Relaxed structures: W3MoTe8

In W3MoTe8, a fraction x of the Te atoms was replaced by Se. Every composition used one cell of 12 atoms with 8 of these sites, and the atoms and the lattice relaxed.

W3MoSe8 (Pm), relaxed in PBE+D3(BJ):
{"group": "Pm", "cell": {"a": 5.911, "b": 3.281, "c": 12.584, "beta": 90.13}, "sites": [["Mo", "1b", 0.0131, 0.5, 0.4852], ["Se", "1a", 0.1239, 0, 0.3434], ["Se", "1a", 0.3725, 0, 0.882], ["Se", "1a", 0.7132, 0, 0.1424], ["Se", "1a", 0.7799, 0, 0.6028], ["Se", "1b", 0.2201, 0.5, 0.1032], ["Se", "1b", 0.2877, 0.5, 0.6415], ["Se", "1b", 0.6259, 0.5, 0.382], ["Se", "1b", 0.8764, 0.5, 0.8426], ["W", "1a", 0.3947, 0, 0.4992], ["W", "1a", 0.9866, 0, 0.9856], ["W", "1b", 0.6058, 0.5, 0.9995]]}
